Relaxed structures: ScN

In ScN, every Sc atom was replaced by Al, Y or In. Each began in the structure of ScN, and the atoms and the lattice relaxed within its symmetry.

YN (Fm-3m), relaxed in PBEsol (GPAW):
{"group": "Fm-3m", "cell": {"a": 4.848}, "sites": [["N", "4b", 0, 0, 0.5], ["Y", "4a", 0, 0, 0]]}
